Crystal record: YBiGaN3 (P3m1)

YBiGaN3 was modelled from YScInN3 (P3m1; itself made from ScN by substitution) by replacing In by Ga, then replacing Sc by Bi.

How was it computed?
VASP relaxed the cell in LDA, with PBE PAW potentials (N, Ga_d, Y_sv, Bi_d), a 520 eV cutoff, Gaussian smearing of 0.02 eV. That geometry also served for G0W0@PBE (VASP). A copy was also relaxed with the machine-learned potential PET-OMAD-S.

Computing times, on virtual CPUs of a shared server
Method | k-points | One run
LDA (VASP) | 10×10×4 | 93 s on 1 CPU
r2SCAN (VASP) | 10×10×4 | 2.6 min on 2 CPUs
G0W0@PBE (VASP) | 4×4×2 | 8.5 min on 8 CPUs
PET-OMAD-S | n/a | under 1 s on 1 CPU
One run is the wall time to compute the 6-atom cell from scratch, at fixed geometry with those k-points, plus any analysis of its bands, orbitals and charges, which differs between methods.

A machine-learned potential finds that this structure, once disturbed, distorts and gains at least 129 meV per atom. The G0W0@PBE gap is rough, as its k-mesh is coarse. Spin-orbit coupling is left out of the properties listed below, though the crystal holds Bi.

What does the calculation predict?
Property | LDA | G0W0@PBE | PET-OMAD-S
Band gap (eV) | 0.49 | 0.71 | n/a
Formation energy (eV/atom) | −0.533 | n/a | −0.368
Volume per atom (Å³) | 13.08 | n/a | 13.34
Harmonic-mean electron mass (m_e) | 0.157 | n/a | n/a

In LDA the gap is direct; the valence edge is mainly N p; the conduction edge is mainly N s and Bi p.

What is known of its stability?
At 0 K, PET-OMAD-S finds it unstable against strain.

Where are the atoms?
{"space_group": "P3m1 (No. 156)", "abc_angstrom": [3.342, 3.342, 8.113], "angles": [90, 90, 120], "sites": [["N", "1b", 0.3333, 0.6667, 0.1795], ["N", "1a", 0, 0, 0.4519], ["N", "1c", 0.6667, 0.3333, 0.8506], ["Bi", "1b", 0.3333, 0.6667, 0.6618], ["Y", "1a", 0, 0, 0.0257], ["Ga", "1c", 0.6667, 0.3333, 0.3305]]}